Relaxed structures: MgO

One point defect at a time was put into MgO: Mg vacancy; Mg interstitial; H interstitial. The perfect cell has 32 atoms. Its lattice was held, and the atoms relaxed.

A neutral Mg vacancy in MgO (P42/mnm), 32-atom cell, spin-polarized, relaxed in LDA (VASP):
{"group": "Imm2", "cell": {"a": 7.699, "b": 12.981, "c": 7.699}, "sites": [["Mg", "2a", 0, 0, 0.1738], ["Mg", "2a", 0, 0, 0.8097], ["Mg", "2b", 0, 0.5, 0.1805], ["Mg", "4d", 0, 0.2489, 0.8239], ["Mg", "4d", 0, 0.2505, 0.1794], ["Mg", "8e", 0.1793, 0.1278, 0.4952], ["Mg", "8e", 0.1822, 0.3772, 0.4993], ["O", "4c", 0.1799, 0, 0.9928], ["O", "4c", 0.205, 0.5, 0.0377], ["O", "4d", 0, 0.1245, 0.3125], ["O", "4d", 0, 0.1277, 0.6793], ["O", "4d", 0, 0.3658, 0.6743], ["O", "4d", 0, 0.3741, 0.3187], ["O", "8e", 0.183, 0.2486, 0.0001]]}

A neutral Mg interstitial in MgO (P42/mnm), 32-atom cell, relaxed in LDA (VASP):
{"group": "C2/m", "cell": {"a": 10.888, "b": 12.981, "c": 7.699, "beta": 135.0}, "sites": [["Mg", "2c", 0, 0, 0.5], ["Mg", "4i", 0.0513, 0.5, 0.7749], ["Mg", "4i", 0.0828, 0, 0.9042], ["Mg", "8j", 0.0693, 0.2429, 0.8056], ["Mg", "8j", 0.2238, 0.371, 0.2638], ["Mg", "8j", 0.2404, 0.1246, 0.3379], ["O", "4i", 0.2036, 0.5, 0.7316], ["O", "4i", 0.2473, 0, 0.8439], ["O", "8j", 0.0639, 0.3685, 0.2959], ["O", "8j", 0.0641, 0.1133, 0.3682], ["O", "8j", 0.239, 0.2384, 0.1705]]}

A neutral H interstitial in MgO (P42/mnm), 32-atom cell, relaxed in LDA (VASP):
33
Lattice="-5.4439 5.4439 0 5.4439 5.4439 0 0 -5.4439 -6.4906" pbc="T T T"
Mg -1.754 1.682 -6.45
O 1.724 1.714 -6.459
O -1.691 3.656 -6.463
Mg 1.782 3.677 -6.425
Mg -0.911 -1.1 -4.903
O 1.056 -1.146 -4.859
Mg 1.009 0.818 -4.938
O -0.946 0.878 -4.887
Mg -4.575 1.074 -4.94
O 1.002 4.533 -4.879
O 4.359 0.996 -4.842
Mg -0.975 4.438 -4.843
O -3.614 1.426 -3.245
O 1.624 1.628 -3.245
Mg -1.607 1.654 -3.245
Mg 3.632 1.81 -3.245
H 1.16 2.511 -3.245
Mg -3.641 3.532 -3.245
O -1.689 3.604 -3.245
O 3.7 3.763 -3.245
Mg 1.997 4.68 -3.245
Mg 1.009 0.818 -1.552
O -0.946 0.878 -1.604
O -4.388 4.298 -1.631
Mg 4.533 4.344 -1.587
Mg -0.975 4.438 -1.647
O 1.002 4.533 -1.611
O -1.085 6.44 -1.649
Mg 0.869 6.518 -1.55
Mg 1.782 3.677 -0.066
O 1.724 1.714 -0.031
O -1.691 3.656 -0.027
Mg 3.69 7.126 -0.04
